BaSn2Te3 (P-1)

The starting structure is a calculated one from the Alexandria database (agm005829692).

Our DFT code relaxed the cell in PBEsol, with our DFT code's soft PAW datasets, plane waves to 420 eV, Gaussian smearing of 0.02 eV. That geometry also served for the hybrid HSE06 (our DFT code) and r2SCAN (VASP). A copy was also relaxed with the machine-learned potential PET-OMAD-S.

Computing times, on virtual CPUs of a shared AMD EPYC server
Method | k-points | One run
PBEsol (our DFT code) | 4×4×3 | 1.7 min on 1 CPU
r2SCAN (VASP) | 4×4×3 | not given
HSE06 (our DFT code) | 3×3×2 | 81 s on 2 CPUs
HSE12s (our DFT code) | 3×3×2 | 80 s on 2 CPUs
PET-OMAD-S | n/a | under 1 s on 1 CPU
One run is the wall time to compute the 12-atom cell from scratch, at fixed geometry with those k-points, plus any analysis of its bands, orbitals and charges, which differs between methods. Semilocal runs correct the energies, forces and stresses of HSE06 (our DFT code) and HSE12s (our DFT code) for a coarse k-mesh, and a single run's time leaves them out.

Spin-orbit coupling is left out of the properties listed below, though the crystal holds Te. The HSE06 k-mesh is coarse, which can put its gap about 0.05 eV off.

Band gap (eV): PBEsol gives 0.71, HSE06 gives 1.02, r2SCAN gives 0.82
Formation energy (eV/atom): PBEsol gives −0.734, PET-OMAD-S gives −0.725
Volume per atom (Å³): PBEsol gives 35.02, PET-OMAD-S gives 35.16
Harmonic-mean hole mass (m_e): PBEsol gives 0.16, HSE06 gives 0.16, r2SCAN gives 0.16
Highest TO phonon at Γ (cm⁻¹): PBEsol gives 147, PET-OMAD-S gives 150

In PBEsol the gap is indirect; the valence edge is mainly Te p and Sn s; the conduction edge is mainly Sn p.

At 0 K, PBEsol finds it unstable, with imaginary vibration at the zone centre (down to 33i cm⁻¹).

Triclinic, P-1 (No. 2), with a = 6.576 Å, b = 8.015 Å, c = 9.155 Å, α = 73.4°, β = 90.0°, γ = 66.4°
Sn 2i (0.326, 0.330, 0.418), 2i (0.647, 0.673, 0.083)
Te 2i (0.499, 0.000, 0.750), 2i (0.178, 0.636, 0.591), 2i (0.190, 0.636, 0.091)
Ba 2i (0.000, 0.000, 0.250)

Ba has 6 Te at 3.29 to 3.42 Å; Sn has 6 Te at 3.13 to 3.47 Å.